Computed properties of CdTaSb2 (P3m1)

CdTaSb2 was modelled from CdZrSb2 (P3m1; itself made from InN by substitution) by replacing Zr by Ta.

Method
VASP relaxed the cell in PBE, with PBE PAW potentials (Cd, Sb, Ta_pv), a 450 eV cutoff, Gaussian smearing of 0.1 eV.

Computing times, on virtual CPUs of a shared server
Method | k-points | Work | Runs | Total CPU time
PBE (VASP) | 10×10×7 | 6 cells of 4 atoms, relaxed | 46 | 52 min
SCAN (VASP) | 10×10×7 | 6 cells of 4 atoms, fixed geometry | 20 | 56 min
This crystal was computed as one of a series. A total includes any relaxation, mostly from another method's geometry, and further runs for band edges, spin states, other properties or references, whose cells and meshes can differ.

The Fermi velocity is from interpolated bands, which at times puts it 10 to 20% too low. The density of states is a broadened average over interpolated bands, and can be 20% or more from the value at the Fermi level itself.

Structure
{"space_group": "P3m1 (No. 156)", "abc_angstrom": [4.47, 4.47, 7.187], "angles": [90, 90, 120], "sites": [["Ta", "1a", 0, 0, 0.6914], ["Cd", "1b", 0.3333, 0.6667, 0.9324], ["Sb", "1a", 0, 0, 0.0812], ["Sb", "1b", 0.3333, 0.6667, 0.535]]}

Stability
In PBE it is unstable against its elements.

Properties
Property | PBE
Formation energy (eV/atom) | 0.425
Volume per atom (Å³) | 31.09
Density of states at E_F (states/eV per atom) | 0.88
Mean Fermi velocity (10⁵ m/s) | 1.7

It has no band gap in PBE, and the states at the Fermi level are mainly Ta d. The machine-learned potential MACE-MPA-0 has no result, as it relaxes the crystal to another structure.